Computed properties of TaNbRu2Co2Pt2 (Pmmm)

TaNbRu2Co2Pt2 was built from NbRuCoPt (Pmmm) by making a 1 + 1 superlattice of Nb and Ta (001) planes ({100} on the underlying tetragonal axes).

Method
The geometry is from r2SCAN (VASP, 450 eV cutoff) under symmetry constraints. Single-point runs followed with the hybrid HSE06 (VASP). Values from PBEsol (VASP) and the machine-learned potential MACE-MPA-0 follow a separate relaxation.

Computing times, on virtual CPUs of a shared AMD EPYC server
Method | k-points | One run
r2SCAN (VASP) | 10×10×5 | not given
r2SCAN (GPAW) | 10×10×5 | 6.6 min on 8 CPUs
PBEsol (VASP) | 10×10×5 | not given
OFR2 (VASP) | 10×10×5 | not given
revTPSS (VASP) | 10×10×5 | not given
HSE06 (VASP) | 10×10×6 | not given
MACE-MPA-0 | n/a | under 1 s on 1 CPU
One run is the wall time to compute the 8-atom cell from scratch, at fixed geometry with those k-points, plus any analysis of its bands, orbitals and charges, which differs between methods. HSE06 (VASP) takes its exact exchange from every second k-point along each axis.

The properties listed below are for a state with no moment on Co. HSE06 tends to make a metal's bands too wide and its moments too large, so a GGA is often nearer to measurement. The density of states is a broadened average over interpolated bands, and can be 20% or more from the value at the Fermi level itself. The k-mesh alone can make changes of about 3% in the density of states, so its trend here is hardly resolved.

Structure
The crystal is orthorhombic (Pmmm). Its primitive cell in fractional coordinates:
a, b, c = 3.745, 3.771, 7.908 Å; α, β, γ = 90°, 90°, 90°
Co 0.5 0 0.25
Co 0.5 0 0.75
Ta 0 0 0
Nb 0 0 0.5
Ru 0.5 0.5 0
Ru 0.5 0.5 0.5
Pt 0 0.5 0.2498
Pt 0 0.5 0.7502

Properties
Property | Method and value
Formation energy (eV/atom) | r2SCAN gives −0.380, PBEsol gives −0.421, MACE-MPA-0 gives −0.390
Volume per atom (Å³) | r2SCAN gives 13.96, PBEsol gives 13.72, MACE-MPA-0 gives 14.38
Bulk modulus (GPa) | MACE-MPA-0 gives 273
Density of states within 0.4 eV of E_F (states/eV per atom) | r2SCAN gives 0.67, HSE06 gives 0.32, PBEsol gives 0.79

It has no band gap in r2SCAN, and the states at the Fermi level are mainly Co d and Ru d. It has none in HSE06 either.

Stability
At 0 K, MACE-MPA-0 finds no imaginary vibration in a supercell of 32 atoms.